Relaxed structures: AlAs

In AlAs, a fraction x of the Al atoms was replaced by B. Every composition used one cell of 8 atoms with 4 of these sites, and the atoms and the lattice relaxed.

Al3BAs4 (P-43m), relaxed in PBEsol (GPAW):
{"group": "P-43m", "cell": {"a": 5.466}, "sites": [["Al", "3c", 0, 0.5, 0.5], ["As", "4e", 0.2271, 0.2271, 0.2271], ["B", "1a", 0, 0, 0]]}

Al3BAs4 (P-43m), relaxed in revTPSS (VASP):
{"group": "P-43m", "cell": {"a": 5.472}, "sites": [["Al", "3c", 0, 0.5, 0.5], ["As", "4e", 0.2279, 0.2279, 0.2279], ["B", "1a", 0, 0, 0]]}

AlBAs2 (P-4m2), relaxed in revTPSS (VASP):
{"group": "P-4m2", "cell": {"a": 3.655, "c": 5.432}, "sites": [["Al", "1c", 0.5, 0.5, 0.5], ["As", "2g", 0, 0.5, 0.7883], ["B", "1a", 0, 0, 0]]}

AlB3As4 (P-43m), relaxed in PBEsol (GPAW):
{"group": "P-43m", "cell": {"a": 5.026}, "sites": [["Al", "1a", 0, 0, 0], ["As", "4e", 0.2669, 0.2669, 0.2669], ["B", "3c", 0, 0.5, 0.5]]}

AlB3As4 (P-43m), relaxed in revTPSS (VASP):
{"group": "P-43m", "cell": {"a": 5.039}, "sites": [["Al", "1a", 0, 0, 0], ["As", "4e", 0.2665, 0.2665, 0.2665], ["B", "3c", 0, 0.5, 0.5]]}

BAs (F-43m), relaxed in revTPSS (VASP):
{"group": "F-43m", "cell": {"a": 4.786}, "sites": [["As", "4c", 0.25, 0.25, 0.25], ["B", "4a", 0, 0, 0]]}
